Relaxed structures: NbZrCN

One point defect at a time was put into NbZrCN: N vacancy; C interstitial. The perfect cell has 32 atoms. Its lattice was held, and the atoms relaxed.

A neutral N vacancy in NbZrCN (P4/mmm), 32-atom cell, relaxed in PBEsol (VASP):
{"group": "I4/mmm", "cell": {"a": 8.983, "c": 9.066}, "sites": [["C", "16n", 0, 0.2485, 0.2497], ["N", "2b", 0, 0, 0.5], ["N", "4c", 0, 0.5, 0], ["N", "8h", 0.2496, 0.2496, 0.5], ["Nb", "4d", 0, 0.5, 0.25], ["Nb", "4e", 0, 0, 0.2597], ["Nb", "8f", 0.25, 0.25, 0.25], ["Zr", "8i", 0, 0.256, 0], ["Zr", "8j", 0, 0.2505, 0.5]]}

A neutral C interstitial in NbZrCN (P4/mmm), 32-atom cell, relaxed in PBEsol (VASP):
{"group": "Fmm2", "cell": {"a": 12.703, "b": 12.703, "c": 9.066}, "sites": [["C", "4a", 0, 0, 0.3098], ["C", "8c", 0, 0.1079, 0.3739], ["C", "8c", 0, 0.1279, 0.873], ["C", "16e", 0.2439, 0.1278, 0.8754], ["N", "8d", 0.1259, 0, 0.6225], ["N", "8d", 0.1339, 0, 0.1099], ["N", "16e", 0.1238, 0.2489, 0.1228], ["Nb", "8d", 0.1191, 0, 0.8644], ["Nb", "8d", 0.1503, 0, 0.3883], ["Nb", "16e", 0.124, 0.2482, 0.8738], ["Zr", "8c", 0, 0.1193, 0.1212], ["Zr", "8c", 0, 0.1288, 0.624], ["Zr", "16e", 0.2481, 0.127, 0.1246]]}
